Relaxed structures: PrAgAl3

In PrAgAl3, every Ag atom was replaced by Cu or Au. Each began in the structure of PrAgAl3, and the atoms and the lattice relaxed within its symmetry.

PrCuAl3 (I4mm), spin-polarized, relaxed in PBEsol (our DFT code):
{"group": "I4mm", "cell": {"a": 4.183, "c": 10.569}, "sites": [["Al", "2a", 0, 0, 0.4045], ["Al", "4b", 0, 0.5, 0.2451], ["Cu", "2a", 0, 0, 0.6277], ["Pr", "2a", 0, 0, 0.9944]]}

PrCuAl3 (I4mm), spin-polarized, relaxed in HSE06 (our DFT code):
{"group": "I4mm", "cell": {"a": 4.233, "c": 10.674}, "sites": [["Al", "2a", 0, 0, 0.4025], ["Al", "4b", 0, 0.5, 0.2457], ["Cu", "2a", 0, 0, 0.6275], ["Pr", "2a", 0, 0, 0.9952]]}

PrAuAl3 (I4mm), spin-polarized, relaxed in TM (VASP):
{"group": "I4mm", "cell": {"a": 4.278, "c": 10.896}, "sites": [["Al", "2a", 0, 0, 0.3982], ["Al", "4b", 0, 0.5, 0.2514], ["Au", "2a", 0, 0, 0.6251], ["Pr", "2a", 0, 0, 0.9904]]}

PrAuAl3 (I4mm), spin-polarized, relaxed in HSE06 (our DFT code):
{"group": "I4mm", "cell": {"a": 4.316, "c": 10.921}, "sites": [["Al", "2a", 0, 0, 0.4001], ["Al", "4b", 0, 0.5, 0.2508], ["Au", "2a", 0, 0, 0.627], ["Pr", "2a", 0, 0, 0.988]]}

PrCuAl3 (I4mm), held on the lattice of PrAgAl3, spin-polarized, relaxed in PBEsol (our DFT code):
{"group": "I4mm", "cell": {"a": 4.256, "c": 11.06}, "sites": [["Al", "2a", 0, 0, 0.4041], ["Al", "4b", 0, 0.5, 0.2451], ["Cu", "2a", 0, 0, 0.6259], ["Pr", "2a", 0, 0, 0.9965]]}

PrCuAl3 (I4mm), held on the lattice of PrAgAl3, spin-polarized, relaxed in HSE06 (our DFT code):
{"group": "I4mm", "cell": {"a": 4.299, "c": 11.135}, "sites": [["Al", "2a", 0, 0, 0.4015], ["Al", "4b", 0, 0.5, 0.246], ["Cu", "2a", 0, 0, 0.6251], ["Pr", "2a", 0, 0, 0.9981]]}
